Relaxed structures: Fe3Co2Pt

Biaxial strain was applied to Fe3Co2Pt in the (001) plane. Positive strain is tensile. The atoms and the rest of the lattice relaxed, so that the only stress is the imposed one.

Fe3Co2Pt (P4/mmm), spin-polarized, relaxed in PBEsol (VASP):
{"group": "P4/mmm", "cell": {"a": 3.768, "c": 9.967}, "sites": [["Co", "1a", 0, 0, 0], ["Co", "1c", 0.5, 0.5, 0], ["Co", "2h", 0.5, 0.5, 0.3202], ["Fe", "2e", 0, 0.5, 0.5], ["Fe", "4i", 0, 0.5, 0.1514], ["Pt", "2g", 0, 0, 0.325]]}

Fe3Co2Pt (P4/mmm), -0.75% biaxial strain in the (001) plane, spin-polarized, relaxed in PBEsol (VASP):
{"group": "P4/mmm", "cell": {"a": 3.74, "c": 10.084}, "sites": [["Co", "1a", 0, 0, 0], ["Co", "1c", 0.5, 0.5, 0], ["Co", "2h", 0.5, 0.5, 0.3212], ["Fe", "2e", 0, 0.5, 0.5], ["Fe", "4i", 0, 0.5, 0.1516], ["Pt", "2g", 0, 0, 0.3254]]}

Fe3Co2Pt (P4/mmm), -1.5% biaxial strain in the (001) plane, spin-polarized, relaxed in PBEsol (VASP):
{"group": "P4/mmm", "cell": {"a": 3.711, "c": 10.2}, "sites": [["Co", "1a", 0, 0, 0], ["Co", "1c", 0.5, 0.5, 0], ["Co", "2h", 0.5, 0.5, 0.3221], ["Fe", "2e", 0, 0.5, 0.5], ["Fe", "4i", 0, 0.5, 0.1521], ["Pt", "2g", 0, 0, 0.3258]]}

Fe3Co2Pt (P4/mmm), -2.25% biaxial strain in the (001) plane, spin-polarized, relaxed in PBEsol (VASP):
{"group": "P4/mmm", "cell": {"a": 3.683, "c": 10.337}, "sites": [["Co", "1a", 0, 0, 0], ["Co", "1c", 0.5, 0.5, 0], ["Co", "2h", 0.5, 0.5, 0.3234], ["Fe", "2e", 0, 0.5, 0.5], ["Fe", "4i", 0, 0.5, 0.153], ["Pt", "2g", 0, 0, 0.3264]]}

Fe3Co2Pt (P4/mmm), -2.25% biaxial strain in the (001) plane, other dimensions held, spin-polarized, relaxed in PBEsol (VASP):
{"group": "P4/mmm", "cell": {"a": 3.683, "c": 9.97}, "sites": [["Co", "1a", 0, 0, 0], ["Co", "1c", 0.5, 0.5, 0], ["Co", "2h", 0.5, 0.5, 0.3227], ["Fe", "2e", 0, 0.5, 0.5], ["Fe", "4i", 0, 0.5, 0.1521], ["Pt", "2g", 0, 0, 0.3258]]}
